Relaxed structures: MgY2Al

In MgY2Al, one Al atom in 8 was replaced by Zn, Ga or Sn. All runs used one cell of 32 atoms, in which the atoms and the lattice relaxed.

MgY2Al (P4/mmm), relaxed in r2SCAN:
{"group": "P4/mmm", "cell": {"a": 5.205, "c": 3.717}, "sites": [["Al", "1c", 0.5, 0.5, 0], ["Mg", "1a", 0, 0, 0], ["Y", "2e", 0, 0.5, 0.5]]}

MgY2Al (P4/mmm), relaxed in PBEsol:
{"group": "P4/mmm", "cell": {"a": 5.15, "c": 3.665}, "sites": [["Al", "1c", 0.5, 0.5, 0], ["Mg", "1a", 0, 0, 0], ["Y", "2e", 0, 0.5, 0.5]]}

MgY2Al (P4/mmm), relaxed in HSE06:
{"group": "P4/mmm", "cell": {"a": 5.202, "c": 3.707}, "sites": [["Al", "1c", 0.5, 0.5, 0], ["Mg", "1a", 0, 0, 0], ["Y", "2e", 0, 0.5, 0.5]]}

MgY2Al (P4/mmm), relaxed in HSE03:
{"group": "P4/mmm", "cell": {"a": 5.204, "c": 3.712}, "sites": [["Al", "1c", 0.5, 0.5, 0], ["Mg", "1a", 0, 0, 0], ["Y", "2e", 0, 0.5, 0.5]]}

Zn substituting for Al in MgY2Al (P4/mmm), 1 in 8, relaxed in r2SCAN:
{"group": "I4/mmm", "cell": {"a": 10.396, "c": 14.898}, "sites": [["Al", "2a", 0, 0, 0], ["Al", "4c", 0, 0.5, 0], ["Al", "4d", 0, 0.5, 0.25], ["Al", "4e", 0, 0, 0.2499], ["Mg", "8f", 0.25, 0.25, 0.25], ["Mg", "8h", 0.2482, 0.2482, 0], ["Y", "16n", 0, 0.2477, 0.3759], ["Y", "16n", 0, 0.2509, 0.1256], ["Zn", "2b", 0, 0, 0.5]]}

Zn substituting for Al in MgY2Al (P4/mmm), 1 in 8, relaxed in PBEsol:
{"group": "I4/mmm", "cell": {"a": 10.27, "c": 14.727}, "sites": [["Al", "2a", 0, 0, 0], ["Al", "4c", 0, 0.5, 0], ["Al", "4d", 0, 0.5, 0.25], ["Al", "4e", 0, 0, 0.2497], ["Mg", "8f", 0.25, 0.25, 0.25], ["Mg", "8h", 0.2482, 0.2482, 0], ["Y", "16n", 0, 0.2478, 0.3758], ["Y", "16n", 0, 0.2508, 0.1255], ["Zn", "2b", 0, 0, 0.5]]}

Zn substituting for Al in MgY2Al (P4/mmm), 1 in 8, relaxed in HSE06:
{"group": "I4/mmm", "cell": {"a": 10.393, "c": 14.879}, "sites": [["Al", "2a", 0, 0, 0], ["Al", "4c", 0, 0.5, 0], ["Al", "4d", 0, 0.5, 0.25], ["Al", "4e", 0, 0, 0.2506], ["Mg", "8f", 0.25, 0.25, 0.25], ["Mg", "8h", 0.2489, 0.2489, 0], ["Y", "16n", 0, 0.2487, 0.3752], ["Y", "16n", 0, 0.2506, 0.1255], ["Zn", "2b", 0, 0, 0.5]]}

Zn substituting for Al in MgY2Al (P4/mmm), 1 in 8, relaxed in HSE03:
{"group": "I4/mmm", "cell": {"a": 10.399, "c": 14.891}, "sites": [["Al", "2a", 0, 0, 0], ["Al", "4c", 0, 0.5, 0], ["Al", "4d", 0, 0.5, 0.25], ["Al", "4e", 0, 0, 0.2505], ["Mg", "8f", 0.25, 0.25, 0.25], ["Mg", "8h", 0.2489, 0.2489, 0], ["Y", "16n", 0, 0.2487, 0.3753], ["Y", "16n", 0, 0.2505, 0.1254], ["Zn", "2b", 0, 0, 0.5]]}

Ga substituting for Al in MgY2Al (P4/mmm), 1 in 8, relaxed in r2SCAN:
{"group": "I4/mmm", "cell": {"a": 10.392, "c": 14.877}, "sites": [["Al", "2b", 0, 0, 0.5], ["Al", "4c", 0, 0.5, 0], ["Al", "4d", 0, 0.5, 0.25], ["Al", "4e", 0, 0, 0.2523], ["Ga", "2a", 0, 0, 0], ["Mg", "8f", 0.25, 0.25, 0.25], ["Mg", "8h", 0.2477, 0.2477, 0.5], ["Y", "16n", 0, 0.2479, 0.1242], ["Y", "16n", 0, 0.2512, 0.3745]]}

Ga substituting for Al in MgY2Al (P4/mmm), 1 in 8, relaxed in PBEsol:
{"group": "I4/mmm", "cell": {"a": 10.28, "c": 14.671}, "sites": [["Al", "2b", 0, 0, 0.5], ["Al", "4c", 0, 0.5, 0], ["Al", "4d", 0, 0.5, 0.25], ["Al", "4e", 0, 0, 0.2522], ["Ga", "2a", 0, 0, 0], ["Mg", "8f", 0.25, 0.25, 0.25], ["Mg", "8h", 0.248, 0.248, 0.5], ["Y", "16n", 0, 0.2479, 0.1242], ["Y", "16n", 0, 0.2511, 0.3745]]}

Ga substituting for Al in MgY2Al (P4/mmm), 1 in 8, relaxed in HSE06:
{"group": "I4/mmm", "cell": {"a": 10.388, "c": 14.841}, "sites": [["Al", "2b", 0, 0, 0.5], ["Al", "4c", 0, 0.5, 0], ["Al", "4d", 0, 0.5, 0.25], ["Al", "4e", 0, 0, 0.2521], ["Ga", "2a", 0, 0, 0], ["Mg", "8f", 0.25, 0.25, 0.25], ["Mg", "8h", 0.2482, 0.2482, 0.5], ["Y", "16n", 0, 0.2486, 0.1247], ["Y", "16n", 0, 0.251, 0.3746]]}

Ga substituting for Al in MgY2Al (P4/mmm), 1 in 8, relaxed in HSE03:
{"group": "I4/mmm", "cell": {"a": 10.392, "c": 14.859}, "sites": [["Al", "2a", 0, 0, 0], ["Al", "4c", 0, 0.5, 0], ["Al", "4d", 0, 0.5, 0.25], ["Al", "4e", 0, 0, 0.2479], ["Ga", "2b", 0, 0, 0.5], ["Mg", "8f", 0.25, 0.25, 0.25], ["Mg", "8h", 0.2482, 0.2482, 0], ["Y", "16n", 0, 0.2486, 0.3754], ["Y", "16n", 0, 0.251, 0.1254]]}

Sn substituting for Al in MgY2Al (P4/mmm), 1 in 8, relaxed in r2SCAN:
{"group": "I4/mmm", "cell": {"a": 10.401, "c": 14.963}, "sites": [["Al", "2a", 0, 0, 0], ["Al", "4c", 0, 0.5, 0], ["Al", "4d", 0, 0.5, 0.25], ["Al", "4e", 0, 0, 0.246], ["Mg", "8f", 0.25, 0.25, 0.25], ["Mg", "8h", 0.2495, 0.2495, 0], ["Sn", "2b", 0, 0, 0.5], ["Y", "16n", 0, 0.2503, 0.1242], ["Y", "16n", 0, 0.2539, 0.3723]]}

Sn substituting for Al in MgY2Al (P4/mmm), 1 in 8, relaxed in PBEsol:
{"group": "I4/mmm", "cell": {"a": 10.289, "c": 14.755}, "sites": [["Al", "2a", 0, 0, 0], ["Al", "4c", 0, 0.5, 0], ["Al", "4d", 0, 0.5, 0.25], ["Al", "4e", 0, 0, 0.2464], ["Mg", "8f", 0.25, 0.25, 0.25], ["Mg", "8h", 0.2497, 0.2497, 0], ["Sn", "2b", 0, 0, 0.5], ["Y", "16n", 0, 0.2502, 0.1242], ["Y", "16n", 0, 0.2541, 0.3723]]}

Sn substituting for Al in MgY2Al (P4/mmm), 1 in 8, relaxed in HSE06:
{"group": "I4/mmm", "cell": {"a": 10.391, "c": 14.923}, "sites": [["Al", "2b", 0, 0, 0.5], ["Al", "4c", 0, 0.5, 0], ["Al", "4d", 0, 0.5, 0.25], ["Al", "4e", 0, 0, 0.2545], ["Mg", "8f", 0.25, 0.25, 0.25], ["Mg", "8h", 0.2498, 0.2498, 0.5], ["Sn", "2a", 0, 0, 0], ["Y", "16n", 0, 0.2502, 0.376], ["Y", "16n", 0, 0.2545, 0.1281]]}

Sn substituting for Al in MgY2Al (P4/mmm), 1 in 8, relaxed in HSE03:
{"group": "I4/mmm", "cell": {"a": 10.396, "c": 14.943}, "sites": [["Al", "2b", 0, 0, 0.5], ["Al", "4c", 0, 0.5, 0], ["Al", "4d", 0, 0.5, 0.25], ["Al", "4e", 0, 0, 0.2543], ["Mg", "8f", 0.25, 0.25, 0.25], ["Mg", "8h", 0.2497, 0.2497, 0.5], ["Sn", "2a", 0, 0, 0], ["Y", "16n", 0, 0.2503, 0.3759], ["Y", "16n", 0, 0.2543, 0.1279]]}
